SmCo2C2 (Fddd)

The starting structure is that of TbIr2B2 (Fddd), with Tb replaced by Sm, Ir replaced by Co, and B replaced by C.

VASP relaxed the atoms and the lattice in PBE, with PBE PAW potentials (C, Co, Sm_3), a 520 eV cutoff, Gaussian smearing of 0.1 eV and 6×6×6 k-points along the computed cell's own vectors. The spins are collinear and spin–orbit coupling is left out, so no moment has an orbital part. An atom's moment is the part within a sphere round it, so the atoms' moments needn't add up to the cell's.

Computing times, on virtual CPUs of a shared server
Method | k-points | Work | Runs | Total CPU time
PBE (VASP) | 6×6×6 | 1 cell of 10 atoms, relaxed | 5 | 1.7 h
A total includes any relaxation, mostly from another method's geometry, and further runs for band edges, spin states, other properties or references, whose cells and meshes can differ.

The atoms moved far, or the cell changed much in shape, as it relaxed. So its bonds may not be those of the starting structure. The 4f electrons of Sm are frozen in the core, as in Sm³⁺, so no computed moment includes theirs. By Hund's rules the free ion has 0.71 μB, from spin and orbit together, and a crystal's field can lower that. The PBE formation energy is against the pure elements, each relaxed by the same method, and has no fitted corrections. In a test on known compounds, such values lay typically 0.05 eV per atom from measured enthalpies, and over 0.18 in one case of ten. It doesn't show whether the crystal is stable against other compounds.

Net spin moment of the 10-atom cell, without the 4f electrons of Sm: PBE gives 0.00 μB
Formation energy: PBE gives −0.147 eV/atom
Volume: PBE gives 11.55 Å³ per atom

In PBE the state given has no atom with a moment of 0.1 μB or more, and no gap or one of under 0.1 eV. Its spins started with sizes of 2.5 μB on Co. The crystal was first relaxed from a start with parallel spins, and two other patterns of signs were then tried at that geometry. Both ended with much the same moments as the first. An order that wasn't tried may lie lower. The relaxation kept the symmetry of the atoms and their starting spins. Any distortions of under 0.02 Å were then averaged out.

The crystal is orthorhombic, Fddd (No. 70, origin choice 1), with a = 5.902 Å, b = 8.774 Å, c = 8.923 Å. These and the sites are of the conventional cell, and the computed one has 10 atoms.

Element | Site | Position | Spin moment in PBE, without the 4f electrons of Sm (μB)
C | 16f | 0, 0.1830, 0 | 0.00
Co | 16g | 0, 0, 0.1348 | 0.00
Sm | 8b | 0, 0, 1/2 | 0.00